Relaxed structures: Ni4Au2Ag3

In Ni4Au2Ag3, a fraction x of the Ag atoms was replaced by Cu. Every composition used one cell of 9 atoms with 3 of these sites, and the atoms and the lattice relaxed.

Ni4Au2Ag3 (C2/m), spin-polarized, relaxed in r2SCAN:
{"group": "C2/m", "cell": {"a": 8.36, "b": 3.9, "c": 8.143, "beta": 104.71}, "sites": [["Ag", "2a", 0, 0, 0], ["Ag", "4i", 0.1641, 0.5, 0.5612], ["Au", "4i", 0.1658, 0.5, 0.2155], ["Ni", "4i", 0.0048, 0, 0.6723], ["Ni", "4i", 0.1655, 0.5, 0.8876]]}

Ni4Au2CuAg2 (C2/m), spin-polarized, relaxed in PBEsol:
{"group": "C2/m", "cell": {"a": 8.394, "b": 3.721, "c": 8.082, "beta": 107.74}, "sites": [["Ag", "4i", 0.1641, 0.5, 0.5602], ["Au", "4i", 0.1553, 0.5, 0.2072], ["Cu", "2a", 0, 0, 0], ["Ni", "4i", 0.0123, 0, 0.6872], ["Ni", "4i", 0.1721, 0.5, 0.8946]]}

Ni4Au2Cu2Ag (Cm), spin-polarized, relaxed in PBEsol:
{"group": "Cm", "cell": {"a": 8.26, "b": 3.692, "c": 7.899, "beta": 107.58}, "sites": [["Ag", "2a", 0.3397, 0, 0.4459], ["Au", "2a", 0.1572, 0.5, 0.2134], ["Au", "2a", 0.3373, 0, 0.7849], ["Cu", "2a", 0.1659, 0.5, 0.5618], ["Cu", "2a", 0.4982, 0.5, 0.9986], ["Ni", "2a", 0.0102, 0, 0.6721], ["Ni", "2a", 0.1669, 0.5, 0.888], ["Ni", "2a", 0.3279, 0, 0.1059], ["Ni", "2a", 0.4965, 0.5, 0.3294]]}

Ni4Au2Cu3 (C2/m), spin-polarized, relaxed in PBEsol:
{"group": "C2/m", "cell": {"a": 8.17, "b": 3.646, "c": 7.738, "beta": 108.19}, "sites": [["Au", "4i", 0.1661, 0.5, 0.2238], ["Cu", "2a", 0, 0, 0], ["Cu", "4i", 0.1603, 0.5, 0.5557], ["Ni", "4i", 0.0009, 0, 0.6601], ["Ni", "4i", 0.1665, 0.5, 0.8884]]}
